Relaxed structures: CdSnAs2

In CdSnAs2, one Cd atom in 8 was replaced by Fe or Mo. All runs used one cell of 32 atoms, in which the atoms and the lattice relaxed.

CdSnAs2 (I-42d), relaxed in HSE03:
{"group": "I-42d", "cell": {"a": 6.143, "c": 12.057}, "sites": [["As", "8d", 0.2442, 0.75, 0.625], ["Cd", "4a", 0, 0, 0], ["Sn", "4b", 0, 0, 0.5]]}

Fe substituting for Cd in CdSnAs2 (I-42d), 1 in 8, spin-polarized, relaxed in r2SCAN:
{"group": "I-4", "cell": {"a": 8.653, "c": 23.88}, "sites": [["As", "8g", 0.0004, 0.7458, 0.9385], ["As", "8g", 0.0023, 0.2474, 0.1869], ["As", "8g", 0.0025, 0.7514, 0.4352], ["As", "8g", 0.0036, 0.2616, 0.6927], ["Cd", "2a", 0, 0, 0], ["Cd", "2b", 0, 0, 0.5], ["Cd", "2c", 0, 0.5, 0.25], ["Cd", "8g", 0.2444, 0.7476, 0.6268], ["Fe", "2d", 0, 0.5, 0.75], ["Sn", "4e", 0, 0, 0.2498], ["Sn", "4f", 0, 0.5, 0.0027], ["Sn", "8g", 0.2456, 0.7467, 0.874]]}

Fe substituting for Cd in CdSnAs2 (I-42d), 1 in 8, spin-polarized, relaxed in PBEsol:
{"group": "I-4", "cell": {"a": 8.567, "c": 23.9}, "sites": [["As", "8g", 0.0007, 0.2712, 0.694], ["As", "8g", 0.0009, 0.7543, 0.4346], ["As", "8g", 0.0016, 0.2487, 0.187], ["As", "8g", 0.0024, 0.253, 0.9388], ["Cd", "2a", 0, 0, 0], ["Cd", "2b", 0, 0, 0.5], ["Cd", "2c", 0, 0.5, 0.25], ["Cd", "8g", 0.2442, 0.747, 0.6272], ["Fe", "2d", 0, 0.5, 0.75], ["Sn", "4e", 0, 0, 0.2505], ["Sn", "4f", 0, 0.5, 0.0036], ["Sn", "8g", 0.2436, 0.7447, 0.8739]]}

Fe substituting for Cd in CdSnAs2 (I-42d), 1 in 8, spin-polarized, relaxed in HSE06:
{"group": "I-4", "cell": {"a": 8.652, "c": 23.953}, "sites": [["As", "8g", 0.0016, 0.7457, 0.9381], ["As", "8g", 0.0026, 0.2469, 0.1871], ["As", "8g", 0.0029, 0.7497, 0.4359], ["As", "8g", 0.0046, 0.2564, 0.6915], ["Cd", "2a", 0, 0, 0], ["Cd", "2b", 0, 0, 0.5], ["Cd", "2c", 0, 0.5, 0.25], ["Cd", "8g", 0.2451, 0.7482, 0.6265], ["Fe", "2d", 0, 0.5, 0.75], ["Sn", "4e", 0, 0, 0.2496], ["Sn", "4f", 0, 0.5, 0.0019], ["Sn", "8g", 0.2471, 0.7478, 0.8743]]}

Fe substituting for Cd in CdSnAs2 (I-42d), 1 in 8, spin-polarized, relaxed in HSE03:
{"group": "I-4", "cell": {"a": 8.664, "c": 23.986}, "sites": [["As", "8g", 0.0015, 0.7458, 0.9381], ["As", "8g", 0.0025, 0.247, 0.187], ["As", "8g", 0.0028, 0.7498, 0.4358], ["As", "8g", 0.0045, 0.2567, 0.6916], ["Cd", "2a", 0, 0, 0], ["Cd", "2b", 0, 0, 0.5], ["Cd", "2c", 0, 0.5, 0.25], ["Cd", "8g", 0.245, 0.7482, 0.6266], ["Fe", "2d", 0, 0.5, 0.75], ["Sn", "4e", 0, 0, 0.2496], ["Sn", "4f", 0, 0.5, 0.002], ["Sn", "8g", 0.247, 0.7477, 0.8743]]}

Mo substituting for Cd in CdSnAs2 (I-42d), 1 in 8, relaxed in r2SCAN:
{"group": "I-4", "cell": {"a": 8.635, "c": 24.162}, "sites": [["As", "8g", 0.0011, 0.7519, 0.4355], ["As", "8g", 0.0011, 0.7464, 0.9392], ["As", "8g", 0.0013, 0.732, 0.6923], ["As", "8g", 0.0045, 0.2483, 0.1866], ["Cd", "2a", 0, 0, 0], ["Cd", "2b", 0, 0, 0.5], ["Cd", "2c", 0, 0.5, 0.25], ["Cd", "8g", 0.2454, 0.2495, 0.8746], ["Mo", "2d", 0, 0.5, 0.75], ["Sn", "4e", 0, 0, 0.2487], ["Sn", "4f", 0, 0.5, 0.0028], ["Sn", "8g", 0.2453, 0.2541, 0.6253]]}

Mo substituting for Cd in CdSnAs2 (I-42d), 1 in 8, relaxed in PBEsol:
{"group": "I-4", "cell": {"a": 8.59, "c": 24.073}, "sites": [["As", "8g", 0.0003, 0.2463, 0.4355], ["As", "8g", 0.0005, 0.2522, 0.9393], ["As", "8g", 0.0034, 0.2499, 0.1866], ["As", "8g", 0.004, 0.7303, 0.6924], ["Cd", "2a", 0, 0, 0], ["Cd", "2b", 0, 0, 0.5], ["Cd", "2c", 0, 0.5, 0.25], ["Cd", "8g", 0.2455, 0.2488, 0.8748], ["Mo", "2d", 0, 0.5, 0.75], ["Sn", "4e", 0, 0, 0.2488], ["Sn", "4f", 0, 0.5, 0.003], ["Sn", "8g", 0.2445, 0.2545, 0.6254]]}

Mo substituting for Cd in CdSnAs2 (I-42d), 1 in 8, relaxed in HSE06:
{"group": "I-4", "cell": {"a": 8.63, "c": 24.148}, "sites": [["As", "8g", 0.0011, 0.2651, 0.6925], ["As", "8g", 0.0013, 0.751, 0.4356], ["As", "8g", 0.0019, 0.7458, 0.939], ["As", "8g", 0.0044, 0.2478, 0.1865], ["Cd", "2a", 0, 0, 0], ["Cd", "2b", 0, 0, 0.5], ["Cd", "2c", 0, 0.5, 0.25], ["Cd", "8g", 0.2453, 0.2515, 0.8741], ["Mo", "2d", 0, 0.5, 0.75], ["Sn", "4e", 0, 0, 0.2485], ["Sn", "4f", 0, 0.5, 0.0027], ["Sn", "8g", 0.2459, 0.2535, 0.6253]]}

Mo substituting for Cd in CdSnAs2 (I-42d), 1 in 8, relaxed in HSE03:
{"group": "I-4", "cell": {"a": 8.643, "c": 24.191}, "sites": [["As", "8g", 0.0006, 0.2658, 0.6926], ["As", "8g", 0.0013, 0.7512, 0.4355], ["As", "8g", 0.0018, 0.7459, 0.939], ["As", "8g", 0.0044, 0.2479, 0.1865], ["Cd", "2a", 0, 0, 0], ["Cd", "2b", 0, 0, 0.5], ["Cd", "2c", 0, 0.5, 0.25], ["Cd", "8g", 0.2453, 0.2512, 0.8742], ["Mo", "2d", 0, 0.5, 0.75], ["Sn", "4e", 0, 0, 0.2485], ["Sn", "4f", 0, 0.5, 0.0027], ["Sn", "8g", 0.2456, 0.2537, 0.6253]]}
